Relaxed structures: Pt2SSe3

The amount of Sb in a sheet of Pt2SSe3 was varied, by putting it in place of one Se atom (site 5 of 6) in cells of 36, 24 and 12 atoms. In each cell the atoms and the in-plane lattice relaxed.

A sheet of Pt2SSe3, relaxed in optB88-vdW (CP2K):
12
Lattice="12.8022 0 0 0 3.6961 0 0 0 15.7012" pbc="T T F"
Se 8.548 0 6.422
Se 5.33 1.848 6.408
Se 2.121 0 6.557
Se 11.738 1.848 6.571
Pt 6.401 0 7.77
Pt 9.551 1.848 7.846
Pt 0 0 7.946
Pt 3.25 1.848 7.865
S 4.334 0 9.048
S 7.419 1.848 9.01
Se 10.598 0 9.258
Se 1.123 1.848 9.297

Sb substituting for Se (site 5 of 6) in a sheet of Pt2SSe3, 5.56% Sb, relaxed in r2SCAN (our DFT code):
36
Lattice="12.6727 0 0 0 11.0256 0 0 0 15.7012" pbc="T T F"
Sb 2.098 0 6.323
Se 8.46 0 6.485
Se 5.29 1.852 6.453
Se 8.472 3.672 6.47
Se 5.287 5.513 6.467
Se 8.472 7.353 6.47
Se 5.29 9.173 6.453
Se 11.61 1.84 6.61
Se 2.107 3.697 6.585
Se 11.626 5.513 6.608
Se 2.107 7.328 6.585
Se 11.61 9.186 6.61
Pt 6.322 0 7.775
Pt 3.209 1.849 7.836
Pt 6.34 3.682 7.79
Pt 6.34 7.344 7.79
Pt 3.209 9.177 7.836
Pt 12.664 0 7.934
Pt 9.451 1.833 7.868
Pt 0.004 3.675 7.939
Pt 3.228 5.513 7.883
Pt 9.468 5.513 7.851
Pt 0.004 7.351 7.939
Pt 9.451 9.193 7.868
S 4.231 0 8.971
S 7.328 1.837 8.998
S 7.369 5.513 8.997
S 7.328 9.188 8.998
S 4.334 3.752 9.085
S 4.334 7.274 9.085
Se 1.118 1.817 9.218
Se 10.499 3.674 9.226
Se 10.499 7.352 9.226
Se 1.118 9.208 9.218
Se 10.389 0 9.287
Se 1.107 5.513 9.258

Sb substituting for Se (site 5 of 6) in a sheet of Pt2SSe3, 5.56% Sb, relaxed in PBEsol (our DFT code):
36
Lattice="12.6718 0 0 0 11.0037 0 0 0 15.7012" pbc="T T F"
Sb 2.087 0 6.348
Se 8.457 0 6.503
Se 5.288 1.844 6.473
Se 8.47 3.666 6.486
Se 5.286 5.502 6.481
Se 8.47 7.338 6.486
Se 5.288 9.16 6.473
Se 11.606 1.836 6.635
Se 2.105 3.682 6.612
Se 11.628 5.502 6.634
Se 2.105 7.322 6.612
Se 11.606 9.167 6.635
Pt 6.323 0 7.778
Pt 6.341 3.673 7.786
Pt 9.467 5.502 7.849
Pt 6.341 7.33 7.786
Pt 12.65 0 7.944
Pt 3.219 1.844 7.853
Pt 9.447 1.831 7.865
Pt 0.005 3.665 7.944
Pt 3.229 5.502 7.881
Pt 0.005 7.339 7.944
Pt 3.219 9.16 7.853
Pt 9.447 9.173 7.865
S 4.241 0 8.959
S 7.329 1.835 8.971
S 4.33 3.734 9.046
S 7.367 5.502 8.966
S 4.33 7.27 9.046
S 7.329 9.169 8.971
Se 1.121 1.809 9.203
Se 10.499 3.667 9.204
Se 1.11 5.502 9.237
Se 10.499 7.337 9.204
Se 1.121 9.195 9.203
Se 10.393 0 9.261

Sb substituting for Se (site 5 of 6) in a sheet of Pt2SSe3, 5.56% Sb, relaxed in HSE06 (VASP):
36
Lattice="12.5647 0 0 0 11.0131 0 0 0 15.7012" pbc="T T F"
Sb 2.113 0 6.357
Se 8.394 0 6.488
Se 5.24 1.853 6.455
Se 8.41 3.667 6.473
Se 5.241 5.507 6.477
Se 8.41 7.346 6.473
Se 5.24 9.16 6.455
Se 11.541 1.83 6.632
Se 2.092 3.706 6.605
Se 11.537 5.507 6.621
Se 2.092 7.307 6.605
Se 11.541 9.183 6.632
Pt 6.257 0 7.758
Pt 3.178 1.872 7.845
Pt 6.284 3.677 7.778
Pt 9.384 5.507 7.845
Pt 6.284 7.336 7.778
Pt 3.178 9.141 7.845
Pt 9.371 1.829 7.86
Pt 0.005 3.675 7.949
Pt 3.197 5.507 7.885
Pt 0.005 7.338 7.949
Pt 9.371 9.184 7.86
Pt 12.563 0 7.974
S 4.173 0 8.936
S 7.257 1.831 8.967
S 7.293 5.507 8.973
S 7.257 9.183 8.967
S 4.298 3.752 9.078
S 4.298 7.261 9.078
Se 1.102 1.829 9.227
Se 10.395 3.669 9.21
Se 10.395 7.344 9.21
Se 1.102 9.184 9.227
Se 10.292 0 9.271
Se 1.092 5.507 9.256

Sb substituting for Se (site 5 of 6) in a sheet of Pt2SSe3, 5.56% Sb, relaxed in optB88-vdW (CP2K):
36
Lattice="12.7621 0 0 0 11.1572 0 0 0 15.7012" pbc="T T F"
Sb 2.133 0 6.266
Se 8.529 0 6.441
Se 5.322 1.877 6.4
Se 8.542 3.715 6.43
Se 5.32 5.579 6.421
Se 8.542 7.443 6.43
Se 5.322 9.28 6.4
Se 11.715 1.858 6.596
Se 2.116 3.754 6.561
Se 11.712 5.579 6.588
Se 2.116 7.403 6.561
Se 11.715 9.299 6.596
Pt 6.359 0 7.757
Pt 3.223 1.884 7.833
Pt 6.382 3.724 7.777
Pt 6.382 7.433 7.777
Pt 3.223 9.273 7.833
Pt 9.518 1.852 7.869
Pt 3.249 5.579 7.886
Pt 9.528 5.579 7.856
Pt 9.518 9.305 7.869
Pt 0.012 0 7.975
Pt 0.003 3.723 7.962
Pt 0.003 7.434 7.962
S 4.249 0 8.977
S 7.37 1.856 9.007
S 7.406 5.579 9.012
S 7.37 9.301 9.007
S 4.365 3.788 9.105
S 4.365 7.369 9.105
Se 10.469 0 9.318
Se 1.131 1.853 9.282
Se 10.557 3.717 9.271
Se 1.118 5.579 9.312
Se 10.557 7.44 9.271
Se 1.131 9.304 9.282

Sb substituting for Se (site 5 of 6) in a sheet of Pt2SSe3, 8.33% Sb, relaxed in r2SCAN (our DFT code):
24
Lattice="12.6928 0 0 0 7.3536 0 0 0 15.7012" pbc="T T F"
Sb 2.091 0 6.334
Se 8.475 0 6.49
Se 5.303 1.845 6.458
Se 8.487 3.677 6.465
Se 5.303 5.509 6.458
Se 11.627 1.838 6.619
Se 2.116 3.677 6.588
Se 11.627 5.515 6.619
Pt 6.339 0 7.785
Pt 6.352 3.677 7.789
Pt 12.681 0 7.94
Pt 3.233 1.844 7.858
Pt 9.467 1.836 7.866
Pt 0.008 3.677 7.938
Pt 3.233 5.51 7.858
Pt 9.467 5.517 7.866
S 4.251 0 8.983
S 7.35 1.837 9
S 7.35 5.517 9
S 4.386 3.677 9.124
Se 1.124 1.817 9.22
Se 10.518 3.677 9.226
Se 1.124 5.537 9.22
Se 10.4 0 9.292

Sb substituting for Se (site 5 of 6) in a sheet of Pt2SSe3, 8.33% Sb, relaxed in PBEsol (our DFT code):
24
Lattice="12.6939 0 0 0 7.3426 0 0 0 15.7012" pbc="T T F"
Sb 2.083 0 6.362
Se 8.473 0 6.505
Se 5.301 1.84 6.478
Se 8.485 3.671 6.479
Se 5.301 5.503 6.478
Se 11.627 1.837 6.646
Se 2.115 3.671 6.618
Se 11.627 5.506 6.646
Pt 6.341 0 7.785
Pt 6.356 3.671 7.784
Pt 3.243 1.844 7.876
Pt 9.465 1.835 7.859
Pt 0.009 3.671 7.945
Pt 3.243 5.499 7.876
Pt 9.465 5.507 7.859
Pt 12.671 0 7.951
S 4.26 0 8.963
S 7.352 1.834 8.97
S 7.352 5.509 8.97
S 4.379 3.671 9.079
Se 1.127 1.812 9.204
Se 10.517 3.671 9.2
Se 1.127 5.531 9.204
Se 10.406 0 9.262

Sb substituting for Se (site 5 of 6) in a sheet of Pt2SSe3, 8.33% Sb, relaxed in HSE06 (VASP):
24
Lattice="12.536 0 0 0 7.3689 0 0 0 15.7012" pbc="T T F"
Sb 2.092 0 6.36
Se 8.387 0 6.484
Se 5.228 1.848 6.453
Se 8.405 3.684 6.459
Se 5.228 5.521 6.453
Se 11.529 1.835 6.648
Se 2.097 3.684 6.617
Se 11.529 5.534 6.648
Pt 6.25 0 7.758
Pt 6.266 3.684 7.759
Pt 9.351 1.839 7.854
Pt 3.183 1.863 7.864
Pt 3.183 5.506 7.864
Pt 9.351 5.53 7.854
Pt 12.533 0 7.994
Pt 0.014 3.684 7.967
S 4.178 0 8.954
S 7.24 1.84 8.957
S 7.24 5.529 8.957
S 4.33 3.684 9.118
Se 1.103 1.83 9.246
Se 10.361 3.684 9.21
Se 1.103 5.539 9.246
Se 10.249 0 9.272

Sb substituting for Se (site 5 of 6) in a sheet of Pt2SSe3, 8.33% Sb, relaxed in optB88-vdW (CP2K):
24
Lattice="12.766 0 0 0 7.454 0 0 0 15.7012" pbc="T T F"
Sb 2.113 0 6.279
Se 8.538 0 6.447
Se 5.33 1.87 6.406
Se 8.551 3.727 6.427
Se 5.33 5.584 6.406
Se 11.716 1.862 6.608
Se 2.126 3.727 6.569
Se 11.716 5.592 6.608
Pt 6.371 0 7.766
Pt 6.383 3.727 7.768
Pt 3.247 1.872 7.857
Pt 9.52 1.86 7.87
Pt 3.247 5.582 7.857
Pt 9.52 5.594 7.87
Pt -0.001 0 7.98
Pt 0.011 3.727 7.97
S 4.271 0 8.996
S 7.376 1.861 9.009
S 7.376 5.593 9.009
S 4.4 3.727 9.13
Se 10.456 0 9.326
Se 1.134 1.848 9.284
Se 10.559 3.727 9.272
Se 1.134 5.606 9.284

Sb substituting for Se (site 5 of 6) in a sheet of Pt2SSe3, 16.7% Sb, relaxed in r2SCAN (our DFT code):
12
Lattice="12.8987 0 0 0 3.6394 0 0 0 15.7012" pbc="T T F"
Sb 2.077 0 6.313
Se 8.595 0 6.524
Se 5.433 1.82 6.48
Se 11.726 1.82 6.628
Pt 6.474 0 7.839
Pt 12.868 0 7.886
Pt 3.358 1.82 7.873
Pt 9.61 1.82 7.908
S 4.419 0 9.055
Se 1.178 1.82 9.119
S 7.485 1.82 9.06
Se 10.618 0 9.313

Sb substituting for Se (site 5 of 6) in a sheet of Pt2SSe3, 16.7% Sb, relaxed in PBEsol (our DFT code):
12
Lattice="12.8958 0 0 0 3.633 0 0 0 15.7012" pbc="T T F"
Sb 2.075 0 6.343
Se 8.59 0 6.535
Se 5.426 1.817 6.501
Se 11.728 1.817 6.65
Pt 6.473 0 7.837
Pt 12.857 0 7.899
Pt 3.361 1.817 7.891
Pt 9.606 1.817 7.898
S 4.42 0 9.028
S 7.488 1.817 9.03
Se 1.176 1.817 9.106
Se 10.621 0 9.281

Sb substituting for Se (site 5 of 6) in a sheet of Pt2SSe3, 16.7% Sb, relaxed in HSE06 (VASP):
12
Lattice="12.9256 0 0 0 3.6254 0 0 0 15.7012" pbc="T T F"
Sb 2.075 0 6.354
Se 8.609 0 6.541
Se 5.457 1.813 6.506
Se 11.731 1.813 6.645
Pt 6.498 0 7.843
Pt 12.873 0 7.885
Pt 3.387 1.813 7.868
Pt 9.619 1.813 7.91
S 4.442 0 9.041
S 7.505 1.813 9.049
Se 1.186 1.813 9.066
Se 10.636 0 9.29

Sb substituting for Se (site 5 of 6) in a sheet of Pt2SSe3, 16.7% Sb, relaxed in optB88-vdW (CP2K):
12
Lattice="13.0053 0 0 0 3.677 0 0 0 15.7012" pbc="T T F"
Sb 2.095 0 6.255
Se 5.474 1.838 6.444
Se 8.664 0 6.487
Se 11.828 1.838 6.597
Pt 6.524 0 7.841
Pt 12.978 0 7.894
Pt 3.385 1.838 7.888
Pt 9.688 1.838 7.908
S 4.452 0 9.082
S 7.547 1.838 9.084
Se 1.186 1.838 9.174
Se 10.714 0 9.345
